Trigonal Rh3Pt2Ni from first principles

Rh3Pt2Ni was derived from Ru3Pt2Ni (P3m1; itself made from Ru by substitution) by replacing Ru by Rh.

How was it computed?
The geometry is from r2SCAN (our DFT code, 500 eV cutoff) under symmetry constraints. Values from the hybrid HSE06 (our DFT code) and PBEsol (our DFT code) follow a separate relaxation.

Computing times, on virtual CPUs of a shared AMD EPYC server
Method | k-points | One run
r2SCAN (our DFT code) | 15×15×3 | 2.5 min on 1 CPU
r2SCAN (VASP) | 15×15×3 | not given
PBEsol (our DFT code) | 15×15×3 | 85 s on 1 CPU
OFR2 (VASP) | 15×15×3 | not given
r2SCAN (our DFT code, second run) | 15×15×3 | 1.9 min on 1 CPU
HSE06 (our DFT code) | 12×12×3 | 87 s on 8 CPUs
PBEsol+DMFT (w2dynamics) | 22×22×4 | not given
One run is the wall time to compute the 6-atom cell from scratch, at fixed geometry with those k-points, plus any analysis of its bands, orbitals and charges, which differs between methods. DMFT's k-points and times are for primitive cells, which can have fewer atoms, and one run covers its bands and all the iterations of its loop.

r2SCAN tends to overstate a metal's moments. HSE06 tends to make a metal's bands too wide and its moments too large, so a GGA is often nearer to measurement. The density of states is a broadened average over interpolated bands, and can be 20% or more from the value at the Fermi level itself. Bulk Rh3Pt2Ni was computed with parallel spins. At its relaxed geometry under PBEsol, one antiparallel start ends about 15 meV per magnetic atom lower, so the moment, gap and stability given are not the ground state's. That test may not hold for r2SCAN, which finds much larger moments.

Where are the atoms?
data_Rh3Pt2Ni
_symmetry_space_group_name_H-M 'P3m1'
_symmetry_Int_Tables_number 156
_cell_length_a 2.718
_cell_length_b 2.718
_cell_length_c 13.186
_cell_angle_alpha 90
_cell_angle_beta 90
_cell_angle_gamma 120
loop_
_atom_site_label
_atom_site_fract_x
_atom_site_fract_y
_atom_site_fract_z
Ni1 0.3333 0.6667 0.7541
Rh1 0.3333 0.6667 0.0727
Rh2 0.3333 0.6667 0.4215
Rh3 0.6667 0.3333 0.9079
Pt1 0.6667 0.3333 0.2478
Pt2 0.6667 0.3333 0.596

What does the calculation predict?
Method | Formation energy (eV/atom) | Spin moment per atom (μB) | Volume per atom (Å³) | Density of states at E_F (states/eV per atom)
r2SCAN | 0.037 | 0.78 | 14.06 | 1.22
HSE06 | n/a | 1.05 | n/a | 0.45
PBEsol | 0.065 | 0.29 | 13.68 | 1.87

It has no band gap in r2SCAN, and the states at the Fermi level are mainly Rh d and Pt d. It has none in HSE06 either. Dynamical mean-field theory (PBEsol+DMFT in w2dynamics; U = 8.5 eV and J = 0.93 eV on Ni d; U = 4.5 eV and J = 0.67 eV on Rh d) describes the paramagnet at 600 K. Such results depend on U and J. The paramagnet is a Fermi liquid. It has a mass enhancement of 1.4 and no large unscreened d moment.

What is known of its stability?
At 0 K, the machine-learned potential SevenNet-l3i5 finds no imaginary vibration at the zone centre. In r2SCAN it is unstable against its elements.